Relaxed structures: MgAg

Films of MgAg with (10-10) faces were cut to different thicknesses. Each has the bulk's composition, and bare surfaces. Indices refer to the conventional cell of the ordered crystal (R-3m). On the cubic axes of the simpler crystal in which Mg and Ag aren't told apart, (10-10) is of the type {211}. The in-plane lattice was held at the bulk's, and all atoms relaxed.

MgAg (R-3m), relaxed in LDA (VASP):
{"group": "R-3m", "cell": {"a": 2.982, "c": 13.542}, "sites": [["Ag", "3a", 0, 0, 0], ["Mg", "3b", 0, 0, 0.5]]}

The (10-10) surface of MgAg (R-3m), 3.4 Å film, relaxed in LDA (VASP):
8
Lattice="2.9818 0 0 0 13.5417 0 0 0 15.5758" pbc="T T F"
Mg 1.491 10.84 6.532
Ag 1.491 4.374 6.665
Mg 0 2.197 7.403
Ag 1.491 13.441 7.504
Ag 0 9.128 8.072
Mg 1.491 6.831 8.173
Ag 0 4.654 8.911
Mg 0 11.73 9.044

The (10-10) surface of MgAg (R-3m), 4.3 Å film, relaxed in LDA (VASP):
10
Lattice="2.9818 0 0 0 13.5417 0 0 0 16.4343" pbc="T T F"
Mg 0 1.726 6.677
Mg 1.491 11.141 6.911
Ag 1.491 3.979 7.088
Ag 0 8.835 7.141
Ag 1.491 0 8.217
Mg 1.491 6.771 8.217
Ag 0 4.707 9.293
Ag 1.491 9.563 9.346
Mg 1.491 2.4 9.523
Mg 0 11.816 9.757

The (10-10) surface of MgAg (R-3m), 5.2 Å film, relaxed in LDA (VASP):
12
Lattice="2.9818 0 0 0 13.5417 0 0 0 17.2929" pbc="T T F"
Mg 1.491 6.405 6.931
Ag 1.491 3.606 6.972
Mg 1.491 10.787 7.177
Mg 0 1.399 7.281
Ag 0 8.556 7.533
Ag 1.491 13.034 8.479
Ag 0 5.022 8.814
Ag 1.491 9.5 9.76
Mg 1.491 3.114 10.011
Mg 0 7.269 10.115
Ag 0 0.908 10.321
Mg 0 11.65 10.362

The (10-10) surface of MgAg (R-3m), 6.0 Å film, relaxed in LDA (VASP):
14
Lattice="2.9818 0 0 0 13.5417 0 0 0 18.1515" pbc="T T F"
Mg 1.491 11.161 6.487
Ag 1.491 4.222 6.815
Mg 0 1.993 7.204
Ag 0 9.042 7.49
Mg 1.491 6.757 7.963
Ag 1.491 13.473 8.205
Ag 0 4.514 9.076
Mg 0 11.285 9.076
Ag 1.491 9.097 9.947
Mg 1.491 2.27 10.189
Ag 0 13.528 10.661
Mg 0 7.035 10.947
Ag 1.491 4.806 11.336
Mg 1.491 11.409 11.665
